Fe3Co10Pt (P3m1)

This crystal was built from Fe3Co10Ni (P3m1; itself made from Co by substitution) by replacing Ni by Pt.

How was it computed?
The DFT code relaxed the cell in PBEsol, with the DFT code's soft PAW datasets, plane waves to 420 eV, Gaussian smearing of 0.1 eV. That geometry also served for r2SCAN. A copy was also relaxed with the machine-learned potential SevenNet-l3i5.

Computing times, on virtual CPUs of a shared Intel Xeon (Granite Rapids) server
Method | k-points | One run
PBEsol | 15×15×1 | 88 s on 8 CPUs
r2SCAN | 15×15×1 | 6.3 min on 2 CPUs
SevenNet-l3i5 | n/a | under 1 s on 1 CPU
One run is the wall time to compute the 14-atom cell from scratch, at fixed geometry with those k-points, plus any analysis of its bands, orbitals and charges, which differs between methods.

The spins were started parallel, and another order may lie lower.

What does the calculation predict?
Property | Method and value
Formation energy (eV/atom) | PBEsol gives 0.079, SevenNet-l3i5 gives 0.079
Spin moment per atom (μB) | PBEsol gives 1.66, r2SCAN gives 1.83
Volume per atom (Å³) | PBEsol gives 11.03, SevenNet-l3i5 gives 11.14
Bulk modulus (GPa) | SevenNet-l3i5 gives 83

It has no band gap in PBEsol, and the states at the Fermi level are mainly Co d and Fe d. The force field EAM disagrees on the bulk modulus, giving 172 GPa.

What is known of its stability?
At 0 K, SevenNet-l3i5 finds no imaginary vibration at the zone centre. In PBEsol it is unstable against its elements.

Where are the atoms?
The crystal is trigonal (P3m1). Its primitive cell in extended XYZ format, in Å:
14
Lattice="2.5086 0 0 -1.2543 2.1726 0 0 0 28.3352" pbc="T T T"
Fe 1.254 0.724 3.01
Fe 0 1.448 9.042
Fe 0 1.448 21.414
Co 0 1.448 0.976
Co 0 1.448 5.053
Co 1.254 0.724 6.998
Co 1.254 0.724 11.059
Co 0 1.448 13.029
Co 1.254 0.724 14.954
Co 1.254 0.724 19.423
Co 1.254 0.724 23.44
Co 0 1.448 25.395
Co 1.254 0.724 27.36
Pt 0 1.448 17.193